Relaxed structures: Pt4Ni3Ga

One point defect at a time was put into Pt4Ni3Ga: Ni vacancy (next to 4 Ni and 8 Pt); Ga vacancy. The perfect cell has 32 atoms. Its lattice was held, and the atoms relaxed.

Pt4Ni3Ga (C2/m), spin-polarized, relaxed in PBEsol:
{"group": "C2/m", "cell": {"a": 5.436, "b": 5.436, "c": 7.638, "beta": 110.84}, "sites": [["Ga", "2b", 0, 0.5, 0], ["Ni", "2a", 0, 0, 0], ["Ni", "4i", 0.2488, 0, 0.4978], ["Pt", "8j", 0.1237, 0.25, 0.7473]]}

A neutral Ni vacancy (next to 4 Ni and 8 Pt) in Pt4Ni3Ga (C2/m), 32-atom cell, spin-polarized, relaxed in PBEsol:
31
Lattice="-1.9218 -1.9218 -7.138 0 7.6871 0 7.6871 0 0" pbc="T T T"
Ni 5.747 -1.901 -7.136
Ni 1.943 1.903 -7.136
Ni 5.748 1.905 -7.112
Ga -0.013 3.83 -7.127
Pt 1.926 3.84 -5.354
Pt -0.004 5.769 -5.354
Pt 1.922 0.004 -5.343
Pt 5.766 0.024 -5.281
Pt -0.022 1.919 -5.291
Pt 3.868 1.922 -5.281
Pt 5.762 3.822 -5.291
Pt 3.848 5.766 -5.343
Ni 0.021 -0.023 -3.554
Ni 3.821 -0.022 -3.553
Ni 1.921 1.924 -3.584
Ni 0.021 3.865 -3.555
Ni 3.821 3.864 -3.554
Ni 1.921 5.765 -3.582
Ni 5.768 5.765 -3.584
Pt 1.922 0.004 -1.788
Pt 5.765 0.02 -1.848
Pt -0.022 1.922 -1.85
Pt 3.864 1.921 -1.848
Pt 1.921 3.839 -1.789
Pt 5.766 3.821 -1.85
Pt -0.004 5.765 -1.789
Pt 3.848 5.765 -1.788
Ni 3.862 0.019 -0.008
Ga 1.908 1.934 -0.02
Ga 5.777 1.933 -0.013
Ga 5.777 5.752 -0.02

A neutral Ga vacancy in Pt4Ni3Ga (C2/m), 32-atom cell, spin-polarized, relaxed in PBEsol:
{"group": "C2/m", "cell": {"a": 10.871, "b": 10.871, "c": 7.638, "beta": 110.84}, "sites": [["Ga", "2b", 0, 0.5, 0], ["Ga", "4e", 0.25, 0.25, 0], ["Ni", "4g", 0, 0.2457, 0], ["Ni", "4i", 0.1245, 0, 0.5012], ["Ni", "4i", 0.1264, 0.5, 0.5022], ["Ni", "4i", 0.2456, 0, 0.0002], ["Ni", "8j", 0.1247, 0.2492, 0.499], ["Pt", "8j", 0.0607, 0.1232, 0.7505], ["Pt", "8j", 0.0624, 0.3746, 0.7483], ["Pt", "8j", 0.1855, 0.1232, 0.2496], ["Pt", "8j", 0.1882, 0.3745, 0.2516]]}
